Relaxed structures: HfTa2WC4

The amount of Zr in HfTa2WC4 was varied, by putting it in place of one Ta atom (site 3 of 4) in cells of 64 and 16 atoms. In each cell the atoms and the lattice relaxed.

HfTa2WC4 (R3m), relaxed in r2SCAN (our DFT code):
{"group": "R3m", "cell": {"a": 3.162, "c": 62.036}, "sites": [["C", "3a", 0, 0, 0.063], ["C", "3a", 0, 0, 0.1857], ["C", "3a", 0, 0, 0.3135], ["C", "3a", 0, 0, 0.438], ["C", "3a", 0, 0, 0.563], ["C", "3a", 0, 0, 0.6883], ["C", "3a", 0, 0, 0.8125], ["C", "3a", 0, 0, 0.936], ["Hf", "3a", 0, 0, 0.6246], ["Hf", "3a", 0, 0, 0.8745], ["Ta", "3a", 0, 0, 0.001], ["Ta", "3a", 0, 0, 0.1252], ["Ta", "3a", 0, 0, 0.3753], ["Ta", "3a", 0, 0, 0.7505], ["W", "3a", 0, 0, 0.2496], ["W", "3a", 0, 0, 0.4992]]}

HfTa2WC4 (R3m), relaxed in PBEsol (our DFT code):
{"group": "R3m", "cell": {"a": 3.145, "c": 61.729}, "sites": [["C", "3a", 0, 0, 0.064], ["C", "3a", 0, 0, 0.1875], ["C", "3a", 0, 0, 0.3117], ["C", "3a", 0, 0, 0.437], ["C", "3a", 0, 0, 0.562], ["C", "3a", 0, 0, 0.6865], ["C", "3a", 0, 0, 0.8143], ["C", "3a", 0, 0, 0.937], ["Hf", "3a", 0, 0, 0.1255], ["Hf", "3a", 0, 0, 0.3754], ["Ta", "3a", 0, 0, 0.2495], ["Ta", "3a", 0, 0, 0.6247], ["Ta", "3a", 0, 0, 0.8748], ["Ta", "3a", 0, 0, 0.999], ["W", "3a", 0, 0, 0.5008], ["W", "3a", 0, 0, 0.7504]]}

HfTa2WC4 (R3m), relaxed in SG4 (VASP):
{"group": "R3m", "cell": {"a": 3.144, "c": 61.706}, "sites": [["C", "3a", 0, 0, 0.063], ["C", "3a", 0, 0, 0.1857], ["C", "3a", 0, 0, 0.3134], ["C", "3a", 0, 0, 0.438], ["C", "3a", 0, 0, 0.563], ["C", "3a", 0, 0, 0.6883], ["C", "3a", 0, 0, 0.8126], ["C", "3a", 0, 0, 0.936], ["Hf", "3a", 0, 0, 0.6246], ["Hf", "3a", 0, 0, 0.8745], ["Ta", "3a", 0, 0, 0.0009], ["Ta", "3a", 0, 0, 0.1252], ["Ta", "3a", 0, 0, 0.3753], ["Ta", "3a", 0, 0, 0.7505], ["W", "3a", 0, 0, 0.2496], ["W", "3a", 0, 0, 0.4993]]}

HfTa2WC4 (R3m), relaxed in HSE06 (our DFT code):
{"group": "R3m", "cell": {"a": 3.151, "c": 61.905}, "sites": [["C", "3a", 0, 0, 0.0641], ["C", "3a", 0, 0, 0.1875], ["C", "3a", 0, 0, 0.3116], ["C", "3a", 0, 0, 0.437], ["C", "3a", 0, 0, 0.562], ["C", "3a", 0, 0, 0.6865], ["C", "3a", 0, 0, 0.8145], ["C", "3a", 0, 0, 0.937], ["Hf", "3a", 0, 0, 0.1256], ["Hf", "3a", 0, 0, 0.3754], ["Ta", "3a", 0, 0, 0.2494], ["Ta", "3a", 0, 0, 0.6247], ["Ta", "3a", 0, 0, 0.8748], ["Ta", "3a", 0, 0, 0.9989], ["W", "3a", 0, 0, 0.5008], ["W", "3a", 0, 0, 0.7504]]}

Zr substituting for Ta (site 3 of 4) in HfTa2WC4 (R3m), 6.25% Zr, relaxed in r2SCAN (our DFT code):
{"group": "R3m", "cell": {"a": 6.339, "c": 62.13}, "sites": [["C", "3a", 0, 0, 0.0617], ["C", "3a", 0, 0, 0.1881], ["C", "3a", 0, 0, 0.3133], ["C", "3a", 0, 0, 0.4352], ["C", "3a", 0, 0, 0.5629], ["C", "3a", 0, 0, 0.6877], ["C", "3a", 0, 0, 0.8134], ["C", "3a", 0, 0, 0.9379], ["C", "9b", 0.0002, 0.5001, 0.0635], ["C", "9b", 0.0006, 0.5003, 0.188], ["C", "9b", 0.0066, 0.5033, 0.5624], ["C", "9b", 0.1667, 0.3334, 0.0187], ["C", "9b", 0.167, 0.334, 0.7698], ["C", "9b", 0.1673, 0.3347, 0.1467], ["C", "9b", 0.1685, 0.3369, 0.6457], ["C", "9b", 0.1688, 0.3376, 0.2719], ["Hf", "3a", 0, 0, 0.1251], ["Hf", "3a", 0, 0, 0.3745], ["Hf", "9b", 0.0003, 0.5002, 0.1242], ["Hf", "9b", 0.1668, 0.3336, 0.7082], ["Ta", "3a", 0, 0, 0.5007], ["Ta", "3a", 0, 0, 0.6255], ["Ta", "3a", 0, 0, 0.8751], ["Ta", "9b", 0.0013, 0.5006, 0.5009], ["Ta", "9b", 0.0021, 0.501, 0.6256], ["Ta", "9b", 0.1667, 0.3333, 0.5836], ["Ta", "9b", 0.1677, 0.3353, 0.2085], ["W", "3a", 0, 0, 0.7495], ["W", "3a", 0, 0, 0.9999], ["W", "9b", 0.0229, 0.5115, 0.7498], ["W", "9b", 0.1813, 0.3627, 0.3324], ["Zr", "3a", 0, 0, 0.2503]]}

Zr substituting for Ta (site 3 of 4) in HfTa2WC4 (R3m), 6.25% Zr, relaxed in PBEsol (our DFT code):
{"group": "R3m", "cell": {"a": 6.301, "c": 61.805}, "sites": [["C", "3a", 0, 0, 0.0621], ["C", "3a", 0, 0, 0.1867], ["C", "3a", 0, 0, 0.3126], ["C", "3a", 0, 0, 0.4371], ["C", "3a", 0, 0, 0.5647], ["C", "3a", 0, 0, 0.6865], ["C", "3a", 0, 0, 0.8119], ["C", "3a", 0, 0, 0.9377], ["C", "9b", 0.0005, 0.5003, 0.5638], ["C", "9b", 0.0007, 0.5004, 0.3146], ["C", "9b", 0.0009, 0.5005, 0.1867], ["C", "9b", 0.003, 0.5015, 0.6875], ["C", "9b", 0.0042, 0.5021, 0.0615], ["C", "9b", 0.167, 0.3339, 0.1454], ["C", "9b", 0.167, 0.3341, 0.2699], ["C", "9b", 0.1698, 0.3397, 0.7709], ["Hf", "3a", 0, 0, 0.6257], ["Hf", "3a", 0, 0, 0.8751], ["Hf", "9b", 0.0001, 0.5001, 0.8756], ["Hf", "9b", 0.1667, 0.3334, 0.9586], ["Ta", "3a", 0, 0, 0.125], ["Ta", "3a", 0, 0, 0.3744], ["Ta", "3a", 0, 0, 0.4993], ["Ta", "9b", 0.0001, 0.5001, 0.7496], ["Ta", "9b", 0.0015, 0.5008, 0.1249], ["Ta", "9b", 0.167, 0.3341, 0.8325], ["Ta", "9b", 0.1678, 0.3355, 0.7078], ["W", "3a", 0, 0, 0.0002], ["W", "3a", 0, 0, 0.2503], ["W", "9b", 0.024, 0.512, 0.0007], ["W", "9b", 0.1735, 0.347, 0.5837], ["Zr", "3a", 0, 0, 0.7497]]}

Zr substituting for Ta (site 3 of 4) in HfTa2WC4 (R3m), 6.25% Zr, relaxed in SG4 (VASP):
{"group": "R3m", "cell": {"a": 6.299, "c": 61.789}, "sites": [["C", "3a", 0, 0, 0.0624], ["C", "3a", 0, 0, 0.188], ["C", "3a", 0, 0, 0.3136], ["C", "3a", 0, 0, 0.4354], ["C", "3a", 0, 0, 0.5629], ["C", "3a", 0, 0, 0.6874], ["C", "3a", 0, 0, 0.8132], ["C", "3a", 0, 0, 0.9379], ["C", "9b", 0.0006, 0.5003, 0.188], ["C", "9b", 0.0008, 0.5004, 0.0634], ["C", "9b", 0.0062, 0.5031, 0.5624], ["C", "9b", 0.1669, 0.3338, 0.7695], ["C", "9b", 0.1671, 0.3341, 0.0188], ["C", "9b", 0.1671, 0.3342, 0.1466], ["C", "9b", 0.1681, 0.3361, 0.6459], ["C", "9b", 0.1687, 0.3375, 0.2719], ["Hf", "3a", 0, 0, 0.1248], ["Hf", "3a", 0, 0, 0.3743], ["Hf", "9b", 0.0002, 0.5001, 0.3748], ["Hf", "9b", 0.1667, 0.3335, 0.4577], ["Ta", "3a", 0, 0, 0.5007], ["Ta", "3a", 0, 0, 0.6256], ["Ta", "3a", 0, 0, 0.875], ["Ta", "9b", 0.0006, 0.5003, 0.5007], ["Ta", "9b", 0.0022, 0.5011, 0.6255], ["Ta", "9b", 0.1667, 0.3335, 0.5838], ["Ta", "9b", 0.1673, 0.3347, 0.2084], ["W", "3a", 0, 0, 0.7497], ["W", "3a", 0, 0, 0.9998], ["W", "9b", 0.0113, 0.5057, 0.7496], ["W", "9b", 0.178, 0.356, 0.3327], ["Zr", "3a", 0, 0, 0.2503]]}

Zr substituting for Ta (site 3 of 4) in HfTa2WC4 (R3m), 25% Zr, relaxed in r2SCAN (our DFT code):
16
Lattice="3.1837 0 0 -1.5918 -2.7571 0 0 1.8381 -20.7895" pbc="T T T"
C 0 0 -19.509
Hf 1.592 0.919 -18.136
C 1.592 -0.919 -16.782
W 0 0 -15.566
C 1.592 0.919 -14.337
Hf 1.592 -0.919 -12.99
C 0 0 -11.623
W 0 -1.838 -10.384
C 1.592 -0.919 -9.177
Ta 0 0 -7.905
C 0 -1.838 -6.65
Zr 1.592 -0.919 -5.218
C 0 0 -3.811
Ta 0 -1.838 -2.553
C 1.592 -0.919 -1.273
Ta 0 0 -0.008

Zr substituting for Ta (site 3 of 4) in HfTa2WC4 (R3m), 25% Zr, relaxed in PBEsol (our DFT code):
16
Lattice="3.1642 0 0 -1.5821 -2.7403 0 0 1.8269 -20.6844" pbc="T T T"
C 0 0 -19.411
Hf 1.582 0.913 -18.047
C 1.582 -0.913 -16.695
W 0 0 -15.488
C 1.582 0.913 -14.268
Hf 1.582 -0.913 -12.922
C 0 0 -11.562
W 0 -1.827 -10.336
C 1.582 -0.913 -9.131
Ta 0 0 -7.857
C 0 -1.827 -6.61
Zr 1.582 -0.913 -5.194
C 0 0 -3.795
Ta 0 -1.827 -2.543
C 1.582 -0.913 -1.269
Ta 0 0 -0.005

Zr substituting for Ta (site 3 of 4) in HfTa2WC4 (R3m), 25% Zr, relaxed in SG4 (VASP):
16
Lattice="3.1631 0 0 -1.5816 -2.7393 0 0 1.8262 -20.6756" pbc="T T T"
C 0 0 -19.398
Hf 1.582 0.913 -18.037
C 1.582 -0.913 -16.689
W 0 0 -15.48
C 1.582 0.913 -14.26
Hf 1.582 -0.913 -12.917
C 0 0 -11.561
W 1.582 0.913 -10.337
C 1.582 -0.913 -9.129
Ta 0 0 -7.854
C 0 -1.826 -6.606
Zr 1.582 -0.913 -5.193
C 0 0 -3.795
Ta 0 -1.826 -2.542
C 1.582 -0.913 -1.268
Ta 0 0 -0.002

Zr substituting for Ta (site 3 of 4) in HfTa2WC4 (R3m), 25% Zr, relaxed in HSE06 (our DFT code):
16
Lattice="3.1764 0 0 -1.5882 -2.7508 0 0 1.8339 -20.6899" pbc="T T T"
C 0 0 -19.422
Hf 1.588 0.917 -18.042
C 1.588 -0.917 -16.695
W 0 0 -15.488
C 1.588 0.917 -14.268
Hf 1.588 -0.917 -12.926
C 0 0 -11.558
W 0 -1.834 -10.315
C 1.588 -0.917 -9.131
Ta 0 0 -7.883
C 0 -1.834 -6.609
Zr 1.588 -0.917 -5.193
C 0 0 -3.809
Ta 0 -1.834 -2.542
C 1.588 -0.917 -1.272
Ta 0 0 -0.019
